Relaxed structures: Zn3SSeTe

Biaxial strain was applied to Zn3SSeTe in the (0001) plane. Positive strain is tensile. Indices refer to the conventional cell of the ordered crystal (P3m1). The atoms and the rest of the lattice relaxed, so that the only stress is the imposed one.

Zn3SSeTe (P3m1), -0.5% biaxial strain in the (0001) plane, relaxed in PBEsol (VASP):
{"group": "P3m1", "cell": {"a": 4.008, "c": 9.902}, "sites": [["S", "1b", "1/3", "2/3", 0.0895], ["Se", "1c", "2/3", "1/3", 0.4059], ["Te", "1a", 0, 0, 0.7576], ["Zn", "1a", 0, 0, 0.0223], ["Zn", "1b", "1/3", "2/3", 0.3243], ["Zn", "1c", "2/3", "1/3", 0.6504]]}

Zn3SSeTe (P3m1), -1% biaxial strain in the (0001) plane, relaxed in PBEsol (VASP):
{"group": "P3m1", "cell": {"a": 3.987, "c": 9.934}, "sites": [["S", "1b", "1/3", "2/3", 0.0899], ["Se", "1c", "2/3", "1/3", 0.4064], ["Te", "1a", 0, 0, 0.7582], ["Zn", "1a", 0, 0, 0.0219], ["Zn", "1b", "1/3", "2/3", 0.3238], ["Zn", "1c", "2/3", "1/3", 0.6499]]}

Zn3SSeTe (P3m1), -1.5% biaxial strain in the (0001) plane, relaxed in PBEsol (VASP):
{"group": "P3m1", "cell": {"a": 3.967, "c": 9.966}, "sites": [["S", "1b", "1/3", "2/3", 0.0903], ["Se", "1c", "2/3", "1/3", 0.4068], ["Te", "1a", 0, 0, 0.7588], ["Zn", "1a", 0, 0, 0.0216], ["Zn", "1b", "1/3", "2/3", 0.3233], ["Zn", "1c", "2/3", "1/3", 0.6493]]}

Zn3SSeTe (P3m1), -1.5% biaxial strain in the (0001) plane, other dimensions held, relaxed in PBEsol (VASP):
{"group": "P3m1", "cell": {"a": 3.967, "c": 9.87}, "sites": [["S", "1b", "1/3", "2/3", 0.0896], ["Se", "1c", "2/3", "1/3", 0.4061], ["Te", "1a", 0, 0, 0.7585], ["Zn", "1a", 0, 0, 0.0223], ["Zn", "1b", "1/3", "2/3", 0.3238], ["Zn", "1c", "2/3", "1/3", 0.6497]]}
